Pb2CN2Cl2 (C2/m)

Pb2CN2Cl2 was modelled from Eu2CN2Cl2 (C2/m) by replacing Eu by Pb.

How was it computed?
Structure relaxed by PBEsol in the program VASP. Also run on that structure: the hybrid HSE06 (VASP). Relaxed separately: the machine-learned potential MACE-MPA-0.

Computing times, on virtual CPUs of a shared AMD EPYC server
Method | k-points | One run
PBEsol (VASP) | 7×7×4 | 2.9 min on 1 CPU
r2SCAN (VASP) | 7×7×4 | 1.9 min on 6 CPUs
HLE17 (VASP) | 7×7×4 | 9.9 min on 1 CPU
DD-r2SCANH (VASP) | 4×4×2 | 2.4 min on 16 CPUs
HSE06 (VASP) | 4×4×3 | 7.5 min on 16 CPUs
HSE06+BSE (VASP) | 6×6×3 | 11 min on 16 CPUs
MACE-MPA-0 | n/a | under 1 s on 1 CPU
One run is the wall time to compute the 7-atom cell from scratch, at fixed geometry with those k-points, plus any analysis of its bands, orbitals and charges, which differs between methods. One run of DD-r2SCANH (VASP) leaves out the run for its permittivity. Semilocal runs correct the energies, forces and stresses of HSE06 (VASP) for a coarse k-mesh, and a single run's time leaves them out. The time of a method with +BSE in its name includes its semilocal bands and screening, but not the run whose gap it borrows.

Spin-orbit coupling is left out of the properties listed below, though the crystal holds Pb. The formation energy's elemental references include diamond-cubic C. The HSE06 k-mesh is coarse, which can put its gap about 0.05 eV off.

What does the calculation predict?
Property | Method and value
Band gap (eV) | PBEsol gives 2.32, HSE06 gives 3.28
Formation energy (eV/atom) | PBEsol gives −0.515, MACE-MPA-0 gives −0.571
Volume per atom (Å³) | PBEsol gives 20.80, MACE-MPA-0 gives 22.71
Bulk modulus (GPa) | PBEsol gives 42, MACE-MPA-0 gives 25
Harmonic-mean electron mass (m_e) | PBEsol gives 0.647, HSE06 gives 0.658
Harmonic-mean hole mass (m_e) | PBEsol gives 0.61, HSE06 gives 0.57

In PBEsol the gap is direct; the valence edge is mainly N p and Pb s; the conduction edge is mainly Pb p. Excitons were added by the Bethe-Salpeter equation (HSE06+BSE, in VASP), on r2SCAN bands moved rigidly to the gap of HSE06. The equation's k-mesh and limited bands can put its refractive index 5% off, or 10% near the absorption edge. HSE06's gap is often 1 to 3 eV too narrow in a wide-gap crystal, and about 1 eV in a thin film, which puts the excitons too low by as much, and an index up to 15% too high. In HSE06+BSE, the mean refractive index at 589 nm is 2.61.

What is known of its stability?
At 0 K, PBEsol finds no imaginary vibration at the zone centre.

Where are the atoms?
The crystal is monoclinic (C2/m). Its primitive cell in POSCAR format:
Pb2CN2Cl2
1.0
4.8373 -2.0534 -0.0192
4.8373 2.0534 -0.0192
-1.0402 0 7.3339
C N Cl Pb
1 2 2 2
Direct
0 0 0
0.1195 0.1195 0.959
0.8805 0.8805 0.041
0.3732 0.3732 0.6612
0.6268 0.6268 0.3388
0.3128 0.3128 0.2267
0.6872 0.6872 0.7733

Pb has 4 Cl at 2.93 to 3.19 and 3 N at 2.52 to 2.61 Å.